Co4V2SiGe3 (Amm2)

This crystal was derived from Co2ZrSi2 (I4/mmm) by replacing Zr by V, then replacing 75% of the Si by Ge in an ordered pattern.

How was it computed?
Our DFT code relaxed the cell in r2SCAN, with our DFT code's soft PAW datasets, plane waves to 500 eV, Gaussian smearing of 0.1 eV. That geometry also served for the hybrid HISS (our DFT code). A copy was also relaxed with the machine-learned potential PET-OMat-S.

Computing times, on virtual CPUs of a shared AMD EPYC server
Method | k-points | One run
r2SCAN (our DFT code) | 7×7×7 | 4.2 min on 2 CPUs
r2SCAN (VASP) | 7×7×7 | not given
r2SCAN+rVV10 (our DFT code) | 7×7×7 | 3.6 min on 2 CPUs
HISS (our DFT code) | 7×7×7 | 7.9 min on 16 CPUs
HSE06 (our DFT code) | 7×7×7 | 3.9 min on 16 CPUs
PET-OMat-S | n/a | under 1 s on 1 CPU
PBEsol+DMFT (w2dynamics) | 8×6×8 | not given
One run is the wall time to compute the 10-atom cell from scratch, at fixed geometry with those k-points, plus any analysis of its bands, orbitals and charges, which differs between methods. DMFT's k-points and times are for primitive cells, which can have fewer atoms, and one run covers its bands and all the iterations of its loop.

r2SCAN tends to overstate a metal's moments. HISS tends to make a metal's bands too wide and its moments too large, so a GGA is often nearer to measurement. HISS is a doubly range-separated hybrid on PBE, with exact exchange only at middle range. The density of states is a broadened average over interpolated bands, and can be 20% or more from the value at the Fermi level itself. Bulk Co4V2SiGe3 was computed with parallel spins. At its relaxed geometry under PBEsol, one antiparallel start ends within 15 meV per magnetic atom, so the true order is left open. That test may not hold for r2SCAN, which finds much larger moments.

Where are the atoms?
The crystal is orthorhombic (Amm2). Its primitive cell in POSCAR format:
Co4V2SiGe3
1.0
3.6848 3.6848 0
3.6925 -3.6925 0
-1.8424 -1.8424 -4.9672
Ge Si Co V
3 1 4 2
Direct
0.6182 0 0.2364
0.8836 0.5 0.7672
0.3756 0 0.7513
0.1237 0.5 0.2473
0.4946 0.2549 0.4911
0.9964 0.7451 0.4911
0.9964 0.2549 0.4911
0.4946 0.7451 0.4911
0.0087 0 0.0175
0.5081 0.5 0.0161

What does the calculation predict?
Property | r2SCAN | HISS | PET-OMat-S
Formation energy (eV/atom) | −0.024 | n/a | −0.078
Spin moment per atom (μB) | 0.59 | 0.88 | n/a
Volume per atom (Å³) | 13.52 | n/a | 13.44
Density of states within 0.4 eV of E_F (states/eV per atom) | 0.85 | 0.21 | n/a

It has no band gap in r2SCAN, and the states at the Fermi level are mainly Co d and V d. It has none in HISS either. Dynamical mean-field theory (PBEsol+DMFT in w2dynamics; U = 7.3 eV and J = 0.88 eV on Co d; U = 4.9 eV and J = 0.64 eV on V d) describes the paramagnet at 600 K. Such results depend on U and J. The paramagnet is a bad metal, in which d electrons of V scatter too strongly to form quasiparticles, so it has no mass enhancement. It has unscreened d moments of up to 2.1 μB.

What is known of its stability?
At 0 K, PET-OMat-S finds a vibration that is very soft or unstable.